Relaxed structures from a DFT study of interstitial F in GaSb (F-43m)

They can include metastable forms and reference structures, such as a clean host or a free molecule. Learned potentials proposed many of the starting structures, and made any amorphous part.

A periodic cell (FGa64Sb64, charge +1), relaxed in r2SCAN+rVV10:
129
Lattice="-12.2093 0 12.2093 0 12.2093 12.2093 -12.2093 12.2093 0" pbc="T T T"
Ga -0.001 0 -0.001
Ga -3.063 0.017 3.057
Ga -6.116 3.06 3.065
F -6.667 7.87 3.475
Sb -10.732 10.748 4.536
Sb -4.618 4.636 4.565
Sb -13.756 13.783 4.563
Sb -8.022 7.331 4.963
Ga -3.071 3.108 6.087
Ga -3.034 9.13 6.105
Ga -15.253 9.158 6.094
Ga -9.194 9.36 6.135
Ga -18.305 12.208 6.104
Ga -12.238 12.265 6.098
Ga -6.113 6.025 6.248
Sb -10.616 7.585 7.563
Sb -13.711 10.682 7.606
Sb -16.76 13.738 7.605
Sb -10.682 13.756 7.628
Sb -13.734 16.805 7.629
Sb -7.639 4.48 7.712
Sb -4.579 7.64 7.653
Sb -7.596 10.744 7.678
Ga -12.13 9.165 9.079
Ga -15.233 12.214 9.13
Ga -9.135 6.081 9.179
Ga -6.099 9.161 9.178
Ga -3.051 12.208 9.159
Ga -9.155 12.265 9.185
Ga -18.272 15.196 9.188
Ga -12.208 15.277 9.155
Ga -15.26 18.306 9.169
Ga -12.211 21.352 9.159
Sb -13.635 7.607 10.577
Sb -16.763 10.69 10.646
Sb -10.681 4.566 10.684
Sb -7.619 7.628 10.688
Sb -10.656 10.679 10.662
Sb -4.581 10.702 10.693
Sb -19.834 13.712 10.677
Sb -13.72 13.735 10.671
Sb -7.622 13.782 10.706
Sb -16.781 16.772 10.688
Sb -10.682 16.802 10.685
Sb -13.743 19.844 10.692
Ga -15.106 9.194 12.051
Ga -15.265 3.061 12.21
Ga -18.316 6.129 12.198
Ga -12.195 6.099 12.207
Ga -9.143 9.158 12.205
Ga -3.056 9.164 12.212
Ga -18.293 12.214 12.177
Ga -12.181 12.213 12.183
Ga -6.111 12.225 12.217
Ga -15.247 15.246 12.204
Ga -21.345 15.254 12.197
Ga -9.142 15.316 12.235
Ga -18.301 18.306 12.208
Ga -12.216 18.31 12.21
Ga -9.153 21.342 12.199
Sb -16.595 7.626 13.541
Sb -13.734 4.584 13.733
Sb -10.667 7.629 13.724
Sb -19.855 10.714 13.692
Sb -13.701 10.69 13.71
Sb -7.625 10.686 13.736
Sb -22.885 13.743 13.717
Sb -16.777 13.724 13.727
Sb -10.659 13.734 13.714
Sb -4.585 13.757 13.741
Sb -19.83 16.785 13.726
Sb -13.735 16.776 13.733
Sb -16.78 19.839 13.732
Sb -10.699 19.85 13.744
Sb -13.748 22.914 13.737
Sb -7.624 16.845 13.784
Ga -17.95 9.392 14.884
Ga -12.198 3.06 15.248
Ga -12.189 9.157 15.243
Ga -15.249 12.192 15.244
Ga -12.259 15.178 15.223
Ga -18.298 15.262 15.245
Ga -15.245 6.131 15.258
Ga -21.351 12.244 15.257
Ga -9.154 12.207 15.259
Ga -9.322 18.214 15.285
Ga -21.354 18.31 15.253
Ga -15.26 18.304 15.255
Ga -18.307 21.363 15.257
Ga -12.235 21.37 15.253
Sb -13.711 7.638 16.779
Sb -16.764 10.689 16.811
Sb -10.678 10.681 16.783
Sb -13.749 13.695 16.785
Sb -7.629 13.731 16.792
Sb -19.835 13.762 16.781
Sb -10.783 16.667 16.802
Sb -22.888 16.796 16.78
Sb -16.783 16.785 16.783
Sb -19.833 19.838 16.781
Sb -13.737 19.835 16.78
Sb -16.785 22.895 16.784
Ga -18.317 12.241 18.302
Ga -12.214 12.185 18.313
Ga -9.168 15.224 18.329
Ga -21.366 15.278 18.314
Ga -15.255 15.251 18.297
Ga -24.409 18.315 18.313
Ga -18.309 18.311 18.308
Ga -12.232 18.285 18.297
Ga -21.357 21.363 18.306
Sb -13.741 10.672 19.849
Sb -16.774 13.739 19.836
Sb -19.835 16.794 19.838
Sb -13.739 16.77 19.842
Sb -22.886 19.846 19.835
Sb -16.776 19.839 19.826
Sb -19.831 22.89 19.833
Sb -10.689 13.701 19.853
Ga -18.297 21.364 21.346
Ga -12.206 15.246 21.364
Ga -18.307 15.266 21.356
Ga -21.368 18.313 21.359
Ga -15.265 18.304 21.352
Ga -21.363 24.388 21.374
Sb -13.739 13.74 22.896
Sb -16.794 16.792 22.893
Sb -19.833 19.847 22.87
Sb -22.9 22.879 22.904

A periodic cell (FGa27Sb27, charge +1), relaxed in r2SCAN+rVV10:
55
Lattice="9.157 0 -9.157 0 9.157 -9.157 9.157 9.157 0" pbc="T T T"
Sb 10.7 10.695 -16.815
Sb 13.745 13.731 -16.801
Sb 16.806 16.765 -16.822
Ga 15.244 12.201 -15.262
Ga 12.226 15.257 -15.278
Ga 15.29 18.304 -15.293
Ga 9.078 6.12 -15.179
Sb 10.735 7.612 -13.773
Sb 7.655 10.669 -13.762
Sb 10.689 13.732 -13.772
Sb 13.757 16.786 -13.767
Sb 13.727 10.669 -13.743
Sb 16.755 13.704 -13.694
Ga 9.199 9.143 -12.256
Ga 9.153 3.028 -12.178
Ga 6.127 6.128 -12.227
Ga 3.093 9.146 -12.227
Ga 6.126 12.19 -12.245
Ga 12.196 12.212 -12.242
Sb 13.794 13.709 -10.757
Sb 10.652 16.832 -10.758
Sb 10.694 4.57 -10.696
Sb 7.675 7.637 -10.715
Sb 13.744 7.62 -10.699
Sb 4.597 10.692 -10.708
Sb 10.714 10.662 -10.705
Sb 16.768 10.669 -10.671
Sb 7.627 13.739 -10.71
Ga 3.437 6.493 -9.522
Ga 9.176 6.101 -9.177
Ga 12.222 9.134 -9.166
Ga 0.015 9.167 -9.157
Ga 6.195 9.217 -9.212
Ga 9.106 12.137 -9.246
Ga 6.107 15.246 -9.17
Ga 6.112 3.061 -9.143
F 11.632 14.577 -8.212
Sb 7.654 4.58 -7.652
Sb 10.696 7.622 -7.644
Sb 4.716 7.743 -7.637
Sb 7.641 10.68 -7.609
Sb 13.737 10.67 -7.649
Sb 10.335 13.329 -7.266
Ga 3.069 9.167 -6.153
Ga 9.167 3.041 -6.128
Ga 6.123 6.086 -6.139
Ga 9.17 9.125 -6.109
Ga 3.107 2.924 -5.991
Sb 4.589 4.583 -4.592
Sb 7.623 7.621 -4.59
Sb 10.667 10.619 -4.523
Ga 3.063 6.086 -3.056
Ga 9.166 6.08 -3.091
Ga 6.106 9.149 -3.064
Ga 3.074 3.052 -0.021

A periodic cell (FGa64Sb64, charge +1), relaxed in r2SCAN+rVV10:
129
Lattice="-12.2093 0 12.2093 0 12.2093 12.2093 -12.2093 12.2093 0" pbc="T T T"
Ga -3.05 3.057 0.005
Ga -6.093 3.065 3.045
Ga -9.054 6.201 3.023
Ga -12.196 9.17 3.042
Ga -3.048 0.005 3.053
Ga 0.002 3.055 3.056
Ga -3.049 6.106 3.055
Sb -4.574 4.584 4.581
Sb -7.583 7.681 4.597
Sb -10.68 10.69 4.58
Sb -13.732 13.74 4.581
Ga -3.048 3.054 6.105
Ga -12.21 6.127 6.081
Ga -6.105 6.097 6.108
Ga -3.058 9.131 6.123
Ga -15.265 9.165 6.105
Ga -9.163 9.162 6.108
Ga -18.308 12.209 6.105
Ga -12.209 12.21 6.106
Ga -6.139 12.207 6.124
Ga -9.159 15.266 6.111
Ga -12.205 18.315 6.113
Sb -7.639 4.578 7.633
Sb -10.687 7.632 7.633
Sb -4.589 7.619 7.647
Sb -13.735 10.686 7.629
Sb -16.789 13.744 7.627
Sb -10.682 13.738 7.631
Sb -13.736 16.795 7.632
Sb -7.648 10.676 7.653
Ga -15.269 12.206 9.145
Ga -12.202 15.271 9.148
Ga -12.21 3.049 9.174
Ga -6.105 3.054 9.154
Ga -9.16 6.106 9.158
Ga -12.21 9.161 9.155
Ga -6.109 9.153 9.171
Ga -9.168 12.215 9.168
Ga -3.064 12.198 9.202
Ga -6.129 15.29 9.196
Ga -15.257 18.31 9.167
Ga -12.178 21.331 9.202
Sb -10.681 4.582 10.686
Sb -13.727 7.629 10.674
Sb -7.64 7.634 10.692
Sb -16.785 10.685 10.677
Sb -10.69 10.686 10.69
Sb -4.592 10.672 10.713
Sb -19.84 13.74 10.677
Sb -13.739 13.743 10.658
Sb -7.62 13.731 10.682
Sb -16.795 16.793 10.688
Sb -10.674 16.798 10.672
Sb -13.741 19.848 10.687
Ga -18.284 6.123 12.196
Ga -12.211 6.104 12.21
Ga -6.111 6.106 12.215
Ga -21.348 9.17 12.199
Ga -15.255 9.156 12.193
Ga -9.165 9.162 12.217
Ga -24.411 12.21 12.213
Ga -18.314 12.206 12.196
Ga -12.226 12.225 12.188
Ga -6.112 12.209 12.229
Ga -15.258 15.25 12.187
Ga -21.366 15.257 12.209
Ga -9.108 15.286 12.171
Ga -12.192 18.353 12.172
Ga -15.26 21.36 12.227
Sb -13.733 4.583 13.739
Sb -16.769 7.644 13.736
Sb -10.685 7.63 13.738
Sb -19.832 10.695 13.736
Sb -13.714 10.674 13.727
Sb -22.891 13.741 13.74
Sb -10.614 13.724 13.667
Sb -4.576 13.74 13.736
Sb -16.803 13.754 13.726
Sb -19.848 16.792 13.736
Sb -7.599 16.81 13.719
Sb -13.76 16.854 13.67
Sb -16.796 19.838 13.746
Sb -10.668 19.861 13.723
Sb -13.732 22.901 13.735
Sb -7.643 10.685 13.75
Ga -11.834 15.642 14.93
Ga -18.301 9.168 15.246
Ga -15.339 12.132 15.19
Ga -12.212 9.14 15.271
Ga -6.108 9.161 15.269
Ga -21.365 12.211 15.261
Ga -9.15 12.223 15.286
Ga -18.332 15.261 15.266
Ga -21.369 18.314 15.268
Ga -15.254 18.332 15.278
F -12.793 14.58 16.25
Sb -13.736 7.628 16.798
Sb -16.813 10.666 16.824
Sb -10.69 10.678 16.786
Sb -19.848 13.739 16.794
Sb -7.611 13.746 16.785
Sb -22.893 16.793 16.794
Sb -16.791 16.784 16.776
Sb -10.548 16.922 16.796
Sb -19.84 19.84 16.788
Sb -13.73 19.866 16.781
Sb -16.785 22.9 16.785
Sb -14.114 13.338 17.179
Ga -9.146 15.253 18.298
Ga -18.309 18.316 18.312
Ga -21.359 21.366 18.316
Ga -15.376 15.289 18.423
Ga -12.181 12.072 18.451
Sb -10.693 13.748 19.838
Sb -19.834 16.792 19.838
Sb -13.707 16.778 19.824
Sb -22.884 19.842 19.842
Sb -16.78 19.84 19.834
Sb -19.833 22.895 19.834
Sb -13.763 10.604 19.935
Sb -16.853 13.711 19.916
Ga -15.242 18.313 21.344
Ga -9.15 12.211 21.353
Ga -21.351 18.321 21.362
Ga -18.307 21.365 21.358
Sb -13.733 13.737 22.905
Sb -16.764 16.801 22.886
Sb -19.827 19.848 22.888
Sb -22.88 22.906 22.893

A periodic cell (FGa64Sb64, charge +1), relaxed in r2SCAN+rVV10:
129
Lattice="-12.2093 0 12.2093 0 12.2093 12.2093 -12.2093 12.2093 0" pbc="T T T"
Ga -6.108 6.113 0.013
Ga -9.155 9.16 0.009
Ga -12.204 12.209 0.009
Ga -6.101 3.052 3.056
Ga -9.152 6.117 3.068
Ga -12.208 9.157 3.061
Sb -4.57 4.581 4.578
Sb -7.616 7.636 4.586
Sb -10.677 10.685 4.579
Sb -13.74 13.736 4.57
Ga -9.146 3.038 6.114
Ga -6.093 6.101 6.109
Ga -9.142 9.168 6.096
Ga -18.314 12.208 6.107
Ga -12.209 12.208 6.086
Ga -15.253 15.26 6.103
Ga -12.218 6.143 6.161
Sb -7.611 4.563 7.629
Sb -4.539 7.612 7.624
Sb -13.766 10.698 7.595
Sb -7.567 10.661 7.605
Sb -16.784 13.741 7.627
Sb -10.688 13.739 7.61
Sb -13.718 16.781 7.625
Sb -10.645 7.649 7.661
Ga -12.33 9.113 9.114
Ga -9.079 12.251 9.068
Ga -12.207 3.052 9.168
Ga -9.132 6.073 9.166
Ga -6.05 9.133 9.155
Ga -21.364 12.208 9.166
Ga -15.285 12.193 9.155
Ga -3.043 12.211 9.167
Ga -18.3 15.254 9.171
Ga -12.177 15.277 9.157
Ga -6.138 15.261 9.181
Ga -15.235 18.297 9.166
Ga -12.205 21.369 9.167
Sb -10.323 10.297 10.331
Sb -13.731 13.738 10.649
Sb -10.673 4.573 10.69
Sb -7.488 7.504 10.662
Sb -13.764 7.614 10.72
Sb -16.808 10.687 10.683
Sb -4.564 10.682 10.691
Sb -19.834 13.735 10.688
Sb -7.655 13.729 10.724
Sb -16.738 16.751 10.688
Sb -10.684 16.81 10.692
Sb -13.729 19.841 10.691
F -11.025 11.399 11.936
Ga -12.203 6.086 12.21
Ga -8.99 8.98 12.2
Ga -15.29 9.174 12.211
Ga -18.315 12.213 12.222
Ga -6.096 12.199 12.21
Ga -15.237 15.244 12.226
Ga -21.354 15.255 12.216
Ga -9.18 15.291 12.229
Ga -3.058 15.258 12.207
Ga -12.211 18.322 12.228
Ga -15.251 21.361 12.219
Ga -18.223 18.234 12.253
Ga -12.477 12.54 12.594
Sb -13.739 4.575 13.733
Sb -16.787 7.638 13.748
Sb -10.674 7.626 13.713
Sb -19.836 10.685 13.745
Sb -7.652 10.688 13.71
Sb -22.883 13.736 13.741
Sb -16.781 13.733 13.747
Sb -4.581 13.737 13.736
Sb -19.827 16.774 13.748
Sb -7.629 16.797 13.75
Sb -10.679 19.846 13.748
Sb -13.729 22.894 13.742
Sb -13.806 10.667 13.821
Sb -13.739 16.803 13.756
Sb -16.778 19.85 13.755
Sb -10.681 13.898 13.9
Ga -12.207 3.048 15.256
Ga -15.252 6.106 15.261
Ga -18.307 9.168 15.272
Ga -12.175 9.163 15.265
Ga -6.131 9.158 15.252
Ga -21.356 12.211 15.268
Ga -15.297 12.23 15.331
Ga -9.176 12.206 15.267
Ga -3.058 12.203 15.257
Ga -18.304 15.256 15.278
Ga -21.36 18.311 15.255
Ga -15.266 18.32 15.285
Ga -12.238 15.385 15.4
Sb -13.709 7.625 16.776
Sb -16.787 10.674 16.823
Sb -10.682 10.692 16.806
Sb -19.827 13.729 16.799
Sb -7.626 13.73 16.781
Sb -13.748 13.761 16.836
Sb -22.89 16.787 16.777
Sb -16.788 16.79 16.803
Sb -19.846 19.839 16.787
Sb -13.728 19.845 16.804
Sb -16.805 22.894 16.775
Sb -10.659 16.859 16.875
Ga -15.229 9.145 18.313
Ga -18.277 12.23 18.319
Ga -12.211 12.217 18.331
Ga -21.358 15.267 18.304
Ga -24.403 18.31 18.313
Ga -18.323 18.311 18.316
Ga -21.363 21.362 18.319
Ga -15.292 21.353 18.297
Ga -15.276 15.281 18.357
Sb -13.731 10.685 19.849
Sb -19.848 16.789 19.845
Sb -22.894 19.846 19.845
Sb -16.801 19.839 19.843
Sb -19.843 22.898 19.841
Sb -16.793 13.75 19.881
Sb -10.679 13.739 19.852
Sb -13.736 16.804 19.872
Ga -21.364 18.322 21.367
Ga -15.291 18.31 21.378
Ga -18.327 21.362 21.364
Sb -13.729 13.738 22.903
Sb -16.809 16.787 22.908
Sb -19.842 19.843 22.901
Sb -22.888 22.896 22.903

A periodic cell (FGa27Sb27, charge +1), relaxed in HSE06:
55
Lattice="9.157 0 -9.157 0 9.157 -9.157 9.157 9.157 0" pbc="T T T"
Sb 16.684 16.667 -16.758
Sb 13.725 13.718 -16.721
Sb 10.259 10.405 -16.38
Ga 18.276 15.213 -15.226
Ga 12.162 9.076 -15.084
Sb 7.752 10.61 -13.853
Sb 13.7 10.682 -13.681
Sb 16.749 13.706 -13.693
Sb 13.719 16.794 -13.7
Sb 10.653 7.513 -13.64
Sb 10.71 13.813 -13.642
Ga 6.083 6.099 -12.182
Ga 9.171 9.118 -12.169
Ga 15.224 9.127 -12.174
Ga 12.193 12.207 -12.154
Sb 4.757 10.689 -10.863
Sb 10.625 4.566 -10.679
Sb 7.602 7.636 -10.663
Sb 13.708 7.596 -10.654
Sb 10.67 10.671 -10.656
Sb 16.732 10.681 -10.653
Sb 7.65 13.73 -10.689
Sb 13.699 13.769 -10.646
Sb 10.674 16.859 -10.608
Ga 6.056 15.18 -9.165
Ga 3.011 6.119 -9.113
Ga 9.146 6.134 -9.14
Ga 12.196 9.137 -9.139
Ga 18.129 9.062 -9.123
Ga 6.093 9.187 -9.144
Ga 9.151 12.204 -9.141
Ga 15.209 12.205 -9.141
F 2.557 10.849 -8.712
Sb 7.538 4.659 -7.665
Sb 10.663 7.641 -7.605
Sb 4.5 7.712 -7.627
Sb 7.625 10.685 -7.615
Sb 13.71 10.673 -7.615
Sb 10.661 13.731 -7.606
Ga 3.042 3.05 -6.093
Ga 9.131 3.321 -6.083
Ga 12.193 6.133 -6.084
Ga 6.038 6.189 -6.109
Ga 15.224 9.121 -6.112
Ga 9.134 9.158 -6.079
Ga 6.094 12.163 -6.07
Sb 4.595 4.577 -4.598
Sb 7.606 7.645 -4.556
Sb 10.669 10.685 -4.573
Ga 6.266 3.073 -3.208
Ga 3.037 0.028 -3.036
Ga 3.065 6.03 -3.012
Ga 9.152 6.181 -2.987
Ga 9.127 12.162 -3.038
Ga 3.376 3.269 -0.323

A periodic cell (FGa27Sb27, net moment 1 μB), relaxed in HSE06:
55
Lattice="9.157 0 -9.157 0 9.157 -9.157 9.157 9.157 0" pbc="T T T"
Ga 15.202 15.195 -18.292
Sb 16.704 16.7 -16.788
Sb 13.706 13.717 -16.718
Sb 10.112 10.179 -16.217
Ga 6.118 9.153 -15.259
Ga 15.25 12.176 -15.224
Ga 18.287 15.253 -15.238
Sb 7.7 10.708 -13.806
Sb 10.683 7.551 -13.667
Sb 13.712 10.664 -13.697
Sb 16.761 13.727 -13.709
Sb 10.694 13.801 -13.671
Sb 13.741 16.815 -13.716
Ga 12.186 6.044 -12.16
Ga 6.088 6.107 -12.188
Ga 15.228 9.123 -12.178
Ga 9.162 9.155 -12.227
Ga 12.194 12.205 -12.186
Ga 18.277 12.175 -12.197
Sb 4.699 10.709 -10.806
Sb 10.616 4.565 -10.662
Sb 13.7 7.6 -10.651
Sb 7.622 7.659 -10.691
Sb 10.664 10.681 -10.674
Sb 16.745 10.664 -10.66
Sb 7.623 13.742 -10.675
Sb 13.716 13.746 -10.665
Sb 10.695 16.828 -10.657
Ga 18.203 9.064 -9.161
Ga 6.108 9.192 -9.162
Ga 9.154 12.22 -9.151
Ga 3.034 6.111 -9.135
Ga 9.133 6.149 -9.145
Ga 12.2 9.166 -9.143
Ga 15.241 12.209 -9.14
F 2.495 10.826 -8.634
Sb 4.562 7.675 -7.652
Sb 7.57 4.651 -7.646
Sb 10.672 7.649 -7.613
Sb 7.629 10.697 -7.619
Sb 13.729 10.683 -7.611
Sb 10.666 13.743 -7.612
Ga 3.049 3.062 -6.098
Ga 9.16 3.243 -6.111
Ga 12.198 6.144 -6.069
Ga 6.055 6.157 -6.101
Ga 9.141 9.165 -6.084
Ga 3.061 9.07 -6.01
Sb 4.574 4.587 -4.573
Sb 7.615 7.639 -4.562
Sb 10.673 10.698 -4.573
Ga 6.197 3.07 -3.147
Ga 3.05 0.031 -3.044
Ga 9.149 6.153 -3
Ga 3.282 3.213 -0.232

A periodic cell (FGa27Sb27, charge -1), relaxed in HSE06:
55
Lattice="9.157 0 -9.157 0 9.157 -9.157 9.157 9.157 0" pbc="T T T"
Sb 10.688 10.693 -16.782
Sb 13.772 13.719 -16.826
Sb 16.788 16.796 -16.786
Ga 12.227 9.173 -15.243
Ga 12.398 15.111 -15.074
Sb 16.835 13.716 -13.769
Sb 10.69 7.646 -13.729
Sb 7.658 10.692 -13.723
Sb 13.738 10.712 -13.733
Sb 10.636 13.726 -13.704
F 13.733 13.891 -13.713
Sb 13.73 16.943 -13.741
Ga 15.041 15.086 -12.425
Ga 9.17 3.067 -12.203
Ga 9.12 9.106 -12.165
Ga 15.248 9.172 -12.221
Ga 6.114 12.209 -12.202
Ga 12.208 12.227 -12.201
Sb 7.529 7.509 -10.792
Sb 10.677 4.596 -10.67
Sb 13.73 7.647 -10.686
Sb 10.677 10.65 -10.684
Sb 4.591 10.694 -10.658
Sb 16.785 10.695 -10.686
Sb 7.639 13.74 -10.672
Sb 10.689 16.792 -10.686
Sb 13.704 13.72 -10.626
Ga 12.209 3.067 -9.16
Ga 9.152 6.19 -9.167
Ga 6.15 9.101 -9.202
Ga 9.159 12.174 -9.16
Ga 6.114 3.064 -9.142
Ga 3.052 6.116 -9.129
Ga 12.167 9.116 -9.125
Sb 13.725 10.689 -7.656
Sb 7.645 4.599 -7.641
Sb 10.769 7.522 -7.553
Sb 4.586 7.648 -7.624
Sb 7.64 10.637 -7.646
Sb 10.671 13.737 -7.638
Ga 6.128 0.065 -6.124
Ga 9.151 3.066 -6.107
Ga 0.021 6.116 -6.102
Ga 6.102 6.093 -6.103
Ga 9.196 9.106 -6.149
Ga 6.124 12.201 -6.118
Ga 12.204 12.206 -6.112
Sb 4.575 4.568 -4.576
Sb 7.622 7.647 -4.588
Sb 10.657 10.691 -4.593
Ga 9.133 6.12 -3.052
Ga 3.032 0.067 -3.031
Ga 3.054 6.099 -3.049
Ga 0.005 0.006 0
Ga 6.105 6.117 -0.017

A periodic cell (FGa27Sb27, charge +1), relaxed in DD-RSH-CAM:
55
Lattice="9.157 0 -9.157 0 9.157 -9.157 9.157 9.157 0" pbc="T T T"
Sb 16.673 16.654 -16.766
Sb 13.702 13.695 -16.709
Sb 10.267 10.431 -16.392
Ga 18.276 15.221 -15.227
Ga 12.153 9.087 -15.079
Sb 7.8 10.604 -13.901
Sb 13.707 10.678 -13.678
Sb 16.751 13.709 -13.694
Sb 13.723 16.801 -13.695
Sb 10.661 7.499 -13.63
Sb 10.717 13.829 -13.619
Ga 6.084 6.1 -12.183
Ga 9.176 9.117 -12.174
Ga 15.223 9.115 -12.174
Ga 12.198 12.203 -12.153
Sb 4.773 10.694 -10.881
Sb 10.613 4.544 -10.658
Sb 7.599 7.643 -10.666
Sb 10.671 10.67 -10.657
Sb 16.729 10.677 -10.66
Sb 7.645 13.723 -10.691
Sb 13.703 7.589 -10.65
Sb 13.698 13.771 -10.645
Sb 10.677 16.875 -10.595
Ga 6.035 15.156 -9.163
Ga 3.009 6.119 -9.111
Ga 9.143 6.139 -9.142
Ga 12.196 9.137 -9.137
Ga 18.122 9.07 -9.117
Ga 6.087 9.192 -9.146
Ga 9.153 12.205 -9.142
Ga 15.208 12.201 -9.146
F 2.547 10.845 -8.696
Sb 7.516 4.677 -7.674
Sb 10.662 7.639 -7.603
Sb 4.485 7.731 -7.63
Sb 7.627 10.685 -7.617
Sb 13.711 10.673 -7.616
Sb 10.661 13.732 -7.604
Ga 3.044 3.051 -6.093
Ga 9.152 3.372 -6.106
Ga 12.196 6.138 -6.078
Ga 6.019 6.203 -6.11
Ga 15.229 9.121 -6.116
Ga 9.133 9.158 -6.079
Ga 6.098 12.16 -6.067
Sb 4.599 4.569 -4.594
Sb 7.608 7.638 -4.559
Sb 10.671 10.685 -4.574
Ga 6.301 3.063 -3.242
Ga 3.038 0.032 -3.03
Ga 3.064 6.006 -2.994
Ga 9.15 6.194 -2.969
Ga 9.124 12.158 -3.042
Ga 3.358 3.229 -0.305

A periodic cell (FGa27Sb27, net moment 1 μB), relaxed in DD-RSH-CAM:
55
Lattice="9.157 0 -9.157 0 9.157 -9.157 9.157 9.157 0" pbc="T T T"
Ga 15.188 15.183 -18.288
Sb 16.703 16.699 -16.795
Sb 13.693 13.702 -16.708
Sb 10.115 10.165 -16.213
Ga 6.126 9.156 -15.263
Ga 15.256 12.175 -15.223
Ga 18.289 15.264 -15.241
Sb 7.706 10.718 -13.813
Sb 10.687 7.551 -13.666
Sb 13.718 10.671 -13.691
Sb 16.764 13.734 -13.713
Sb 10.698 13.803 -13.668
Sb 13.749 16.814 -13.722
Ga 12.182 6.034 -12.15
Ga 6.089 6.108 -12.188
Ga 15.227 9.122 -12.172
Ga 9.163 9.161 -12.236
Ga 12.193 12.206 -12.182
Ga 18.275 12.175 -12.205
Sb 4.696 10.71 -10.802
Sb 10.607 4.55 -10.652
Sb 13.7 7.597 -10.65
Sb 7.628 7.658 -10.697
Sb 10.664 10.68 -10.671
Sb 16.747 10.67 -10.663
Sb 7.621 13.749 -10.674
Sb 13.715 13.747 -10.664
Sb 10.704 16.83 -10.665
Ga 6.111 9.19 -9.17
Ga 9.152 12.222 -9.153
Ga 3.033 6.111 -9.135
Ga 9.137 6.145 -9.147
Ga 12.199 9.162 -9.144
Ga 15.236 12.207 -9.14
F 2.472 10.853 -8.609
Sb 7.568 4.652 -7.654
Sb 4.568 7.674 -7.659
Sb 10.67 7.647 -7.613
Sb 7.629 10.696 -7.623
Sb 13.725 10.681 -7.609
Sb 10.665 13.746 -7.612
Ga 3.049 3.066 -6.098
Ga 9.169 3.248 -6.121
Ga 12.197 6.143 -6.073
Ga 6.058 6.158 -6.101
Ga 9.14 9.166 -6.085
Ga 3.079 9.068 -6.004
Sb 4.573 4.595 -4.572
Sb 7.614 7.642 -4.561
Sb 10.676 10.697 -4.576
Ga 3.058 0.03 -3.052
Ga 6.196 3.077 -3.146
Ga 9.149 6.157 -3
Ga 3.249 3.179 -0.202
Ga 9.048 9.064 -0.017

A periodic cell (FGa27Sb27, charge -1), relaxed in DD-RSH-CAM:
55
Lattice="9.157 0 -9.157 0 9.157 -9.157 9.157 9.157 0" pbc="T T T"
Sb 10.691 10.695 -16.782
Sb 13.77 13.721 -16.826
Sb 16.787 16.794 -16.784
Ga 12.226 9.168 -15.245
Ga 12.401 15.116 -15.07
Sb 16.838 13.721 -13.768
Sb 10.686 7.65 -13.723
Sb 7.659 10.69 -13.717
Sb 13.738 10.707 -13.735
Sb 10.636 13.726 -13.706
F 13.734 13.905 -13.713
Sb 13.733 16.951 -13.74
Ga 15.038 15.086 -12.427
Ga 9.172 3.067 -12.205
Ga 9.112 9.101 -12.156
Ga 15.25 9.168 -12.221
Ga 6.11 12.208 -12.203
Ga 12.209 12.226 -12.204
Sb 7.518 7.494 -10.801
Sb 10.668 4.604 -10.664
Sb 13.727 7.65 -10.683
Sb 10.682 10.647 -10.69
Sb 4.597 10.688 -10.654
Sb 16.787 10.694 -10.688
Sb 7.641 13.733 -10.671
Sb 10.687 16.796 -10.685
Sb 13.705 13.721 -10.623
Ga 9.16 0.007 -9.155
Ga 12.21 3.067 -9.164
Ga 9.149 6.2 -9.165
Ga 6.158 9.097 -9.206
Ga 9.16 12.163 -9.161
Ga 6.114 3.062 -9.142
Ga 3.048 6.116 -9.128
Ga 12.158 9.11 -9.12
Sb 13.718 10.689 -7.658
Sb 7.649 4.604 -7.646
Sb 4.589 7.651 -7.63
Sb 7.635 10.638 -7.642
Sb 10.67 13.73 -7.641
Sb 10.778 7.509 -7.541
Ga 9.199 9.103 -6.156
Ga 6.13 0.069 -6.127
Ga 9.148 3.065 -6.107
Ga 0.026 6.115 -6.104
Ga 6.108 6.101 -6.107
Ga 6.123 12.206 -6.115
Ga 12.204 12.206 -6.108
Sb 4.579 4.576 -4.58
Sb 7.629 7.65 -4.589
Sb 10.653 10.686 -4.597
Ga 3.031 0.069 -3.031
Ga 3.052 6.1 -3.048
Ga 9.134 6.118 -3.049
Ga 6.106 6.115 -0.019
